Monoclinic Sc2Te2O6ClF from first principles

Sc2Te2O6ClF was modelled from ScSeO3F (P-1) by replacing 50% of the F by Cl in an ordered pattern, then replacing Se by Te.

How was it computed?
Our DFT code relaxed the cell in r2SCAN, with our DFT code's soft PAW datasets, plane waves to 500 eV, Gaussian smearing of 0.02 eV. That geometry also served for the hybrid HSE06 (VASP). A copy was also relaxed with PBEsol (our DFT code).

Computing times, on virtual CPUs of a shared Intel Xeon server
Method | k-points | One run
r2SCAN (our DFT code) | 6×5×4 | 2.9 min on 2 CPUs
PBEsol (our DFT code) | 6×5×4 | 3.4 min on 1 CPU
r2SCAN+D3(BJ) (our DFT code) | 6×5×4 | 4.2 min on 1 CPU
HLE17 (VASP) | 6×5×4 | not given
HSE06 (VASP) | 3×3×2 | not given
HSEsol (VASP) | 3×3×2 | not given
HSE06+BSE (VASP) | 5×4×3 | not given
One run is the wall time to compute the 12-atom cell from scratch, at fixed geometry with those k-points, plus any analysis of its bands, orbitals and charges, which differs between methods. The time of a method with +BSE in its name includes its semilocal bands and screening, but not the run whose gap it borrows.

Spin-orbit coupling is left out of the properties listed below, though the crystal holds Te.

Where are the atoms?
The crystal is monoclinic (Pm). Its primitive cell in extended XYZ format, in Å:
12
Lattice="4.9704 -0.0626 0.2051 -0.785 6.3573 0.1203 -0.2761 -0.1598 6.6428" pbc="T T T"
O 4.083 5.161 0.716
O -0.184 0.964 6.263
O 0.048 2.804 1.734
O 3.896 3.319 5.235
O -0.08 1.024 3.761
O 3.98 5.101 3.195
Cl 1.419 5.509 5.185
F 2.195 0.715 1.773
Sc 0.284 0.667 1.692
Sc 3.883 5.444 5.286
Te 0.412 2.283 5.066
Te 3.519 3.817 1.903

What does the calculation predict?
Property | r2SCAN | HSE06 | PBEsol
Band gap (eV) | 3.68 | 4.62 | 3.11
Formation energy (eV/atom) | −2.321 | n/a | −2.174
Volume per atom (Å³) | 17.50 | n/a | 17.14
Mean static permittivity | 9.5 | n/a | 10.9
Bulk modulus (GPa) | n/a | n/a | 40
Harmonic-mean electron mass (m_e) | 1.441 | n/a | 1.523

In r2SCAN the gap is indirect; the valence edge is mainly O p. Excitons were added by the Bethe-Salpeter equation (HSE06+BSE, in VASP), on PBEsol bands moved rigidly to the gap of HSE06. In tests, such excitons' binding energies lay up to 35% above those of published calculations. The ions are held still. In a polar crystal their screening weakens the real binding, at times severalfold if it is well under 1 eV. The equation's k-mesh and limited bands can put its refractive index 5% off, or 10% near the absorption edge. HSE06's gap is often 1 to 3 eV too narrow in a wide-gap crystal, and about 1 eV in a thin film, which puts the excitons too low by as much, and an index up to 15% too high. In HSE06+BSE, the lowest direct exciton's binding energy is 0.97 eV, the lowest bright exciton's energy is 3.76 eV and the mean refractive index at 589 nm is 2.09. The binding energy counts from the smallest direct gap, and that exciton is bright.

What is known of its stability?
At 0 K, r2SCAN finds no imaginary vibration at the zone centre, though the machine-learned potential SevenNet-l3i5+D3(BJ) finds almost no stiffness against one strain.